Orthorhombic CsFeTiO4 from first principles

The starting structure is that of CsAlTiO4 (Imm2), with Al replaced by Fe.

Method
VASP relaxed the atoms and the lattice in PBE+U, with PBE PAW potentials (O, Ti_pv, Fe_pv, Cs_sv), a 520 eV cutoff, Gaussian smearing of 0.05 eV, U = 5.3 eV on Fe d and 3×3×3 k-points along the computed cell's own vectors. r2SCAN was run once at that geometry, with no U, from the same starting spins. The spins are collinear and spin–orbit coupling is left out, so no moment has an orbital part. An atom's moment is the part within a sphere round it, so the atoms' moments needn't add up to the cell's. In a test, such moments on V to Ni lay typically 0.2 to 0.4 μB from measured ordered moments. In a test, a search of spin orders like the one below ended with antiparallel spins for three in four known antiferromagnets, and with parallel ones for seven in eight ferromagnets.

Computing times, on virtual CPUs of a shared server
Method | k-points | Work | Runs | Total CPU time
PBE+U (VASP) | 3×3×3 | 1 cell of 28 atoms, relaxed | 14 | 5.9 h
r2SCAN (VASP) | 3×3×3 | 1 cell of 28 atoms, fixed geometry | 1 | 70 min
A total includes any relaxation, mostly from another method's geometry, and further runs for band edges, spin states, other properties or references, whose cells and meshes can differ.

A machine-learned potential finds that the relaxed structure, once disturbed, distorts and gains about 7 meV per atom or more. The PBE+U formation energy is against the pure elements, each relaxed by the same method but with no U on Fe. It includes the fitted corrections of Wang et al. (2021) that the Materials Project uses: −0.687 eV for each O and −2.256 eV for each Fe. In a test on known compounds, such values lay typically 0.05 eV per atom from measured enthalpies, and over 0.18 in one case of ten. It doesn't show whether the crystal is stable against other compounds.

Results
Net spin moment of the 28-atom cell: PBE+U gives 0.00 μB, r2SCAN gives 0.00 μB
Formation energy: PBE+U gives −2.590 eV/atom
Volume: PBE+U gives 20.59 Å³ per atom

In PBE+U the state given has antiparallel spins that cancel, and a gap at the computed k-points. Its spins started with sizes of 5 μB on Fe. The cell was doubled to hold this order. The crystal was first relaxed from a start with parallel spins, and two other patterns of signs were then tried at that geometry. The lower lay 113 meV per atom of Fe below the first state, so it was relaxed in its turn and is the one given. The first had parallel spins, with a net moment of 20.00 μB for this cell. An order that wasn't tried may lie lower. The relaxation kept the symmetry of the atoms and their starting spins. Any distortions of under 0.02 Å were then averaged out.

Structure
The crystal is orthorhombic (Imm2). Its 28-atom cell in POSCAR format:
CsFeTiO4
1.0
2.9747 -4.6241 -5.2397
-2.9747 -4.6241 5.2397
-8.9241 4.6241 -5.2397
O Ti Fe Cs
16 4 4 4
Direct
0.9786 0.2182 0.7515
0.9786 0.4711 0.0045
0.5333 0.7729 0.7515
0.5333 0.0258 0.0045
0.2712 0.0205 0.7502
0.7298 0.479 0.7502
0.1626 0.6687 0.8313
0.302 0.349 0.651
0.9786 0.7182 0.2515
0.9786 0.9711 0.5045
0.5333 0.2729 0.2515
0.5333 0.5258 0.5045
0.2712 0.5205 0.2502
0.7298 0.979 0.2502
0.1626 0.1687 0.3313
0.302 0.849 0.151
0.5267 0.5309 0.6653
0.1344 0.1386 0.6653
0.5267 0.0309 0.1653
0.1344 0.6386 0.1653
0.366 0.8627 0.8344
0.9718 0.4685 0.8344
0.366 0.3627 0.3344
0.9718 0.9685 0.3344
0.571 0.9645 0.5355
0.9407 0.0297 0.9703
0.571 0.4645 0.0355
0.9407 0.5297 0.4703

Spin moments in μB, in the same order of atoms:
PBE+U: −0.09 −0.10 0.09 0.10 0.10 −0.10 0.00 0.00 0.09 0.10 −0.09 −0.10 −0.10 0.10 0.00 0.00 −0.04 0.04 0.04 −0.04 4.17 −4.17 −4.17 4.17 0.00 0.00 0.00 0.00
r2SCAN: −0.12 −0.13 0.12 0.13 0.13 −0.13 0.00 0.00 0.12 0.13 −0.12 −0.13 −0.13 0.13 0.00 0.00 −0.04 0.04 0.04 −0.04 3.94 −3.94 −3.94 3.94 0.00 0.00 0.00 0.00